Crystal record: K3Mn2ZnF9 (P4/mmm)

The starting structure is that of K3MgCu2F9 (P4/mmm), with Cu replaced by Mn, and Mg replaced by Zn.

VASP relaxed the atoms and the lattice in PBE+U, with PBE PAW potentials (F, K_sv, Mn_pv, Zn), a 520 eV cutoff, Gaussian smearing of 0.05 eV, U = 3.9 eV on Mn d and 6×6×2 k-points along the computed cell's own vectors. r2SCAN was run once at that geometry, with no U, from the same starting spins. The spins are collinear and spin–orbit coupling is left out, so no moment has an orbital part. An atom's moment is the part within a sphere round it, so the atoms' moments needn't add up to the cell's. In a test, such moments on V to Ni lay typically 0.2 to 0.4 μB from measured ordered moments. In a test, a search of spin orders like the one below ended with antiparallel spins for three in four known antiferromagnets, and with parallel ones for seven in eight ferromagnets.

Computing times, on virtual CPUs of a shared Intel Xeon server
Method | k-points | Work | Runs | Total CPU time
PBE+U (VASP) | 6×6×2 | 1 cell of 15 atoms, relaxed | 5 | 63 min
r2SCAN (VASP) | 6×6×2 | 1 cell of 15 atoms, fixed geometry | 1 | 46 min
A total includes any relaxation, mostly from another method's geometry, and further runs for band edges, spin states, other properties or references, whose cells and meshes can differ.

The PBE+U formation energy is against the pure elements, each relaxed by the same method but with no U on Mn. It includes the fitted corrections of Wang et al. (2021) that the Materials Project uses: −0.462 eV for each F and −1.668 eV for each Mn. In a test on known compounds, such values lay typically 0.05 eV per atom from measured enthalpies, and over 0.18 in one case of ten. It doesn't show whether the crystal is stable against other compounds.

The crystal is tetragonal (P4/mmm). Its 15-atom cell in JSON:
{"lattice_angstrom": [[4.2281, 0.0, 0.0], [0.0, 4.2281, 0.0], [0.0, 0.0, 12.6311]], "species": ["F", "F", "F", "F", "F", "F", "F", "F", "F", "K", "K", "K", "Mn", "Mn", "Zn"], "fractional": [[0.5, 0.0, 0.0], [0.5, 0.0, 0.3307], [0.5, 0.0, 0.6693], [0.5, 0.5, 0.84], [0.5, 0.5, 0.16], [0.5, 0.5, 0.5], [0.0, 0.5, 0.0], [0.0, 0.5, 0.3307], [0.0, 0.5, 0.6693], [0.0, 0.0, 0.8406], [0.0, 0.0, 0.1594], [0.0, 0.0, 0.5], [0.5, 0.5, 0.3306], [0.5, 0.5, 0.6694], [0.5, 0.5, 0.0]]}

Spin moments in μB, in the same order of atoms:
PBE+U: 0.00 0.04 −0.04 −0.02 0.02 0.00 0.00 0.04 −0.04 0.00 0.00 0.00 4.67 −4.67 0.00
r2SCAN: 0.00 0.06 −0.06 −0.02 0.02 0.00 0.00 0.06 −0.06 0.00 0.00 0.00 4.62 −4.62 0.00

Property | Method and value
Net spin moment of the 15-atom cell | PBE+U gives 0.00 μB, r2SCAN gives 0.00 μB
Formation energy | PBE+U gives −2.963 eV/atom
Volume | PBE+U gives 15.05 Å³ per atom

In PBE+U the state given has antiparallel spins that cancel, and a gap at the computed k-points. Its spins started with sizes of 5 μB on Mn. The crystal was first relaxed from a start with parallel spins, and one other pattern of signs was then tried at that geometry. That lay 4 meV per atom of Mn below the first state, so it was relaxed in its turn and is the one given. The first had parallel spins, with a net moment of 10.00 μB for this cell. So small a difference leaves the true order open. The relaxation kept the symmetry of the atoms and their starting spins. Any distortions of under 0.02 Å were then averaged out.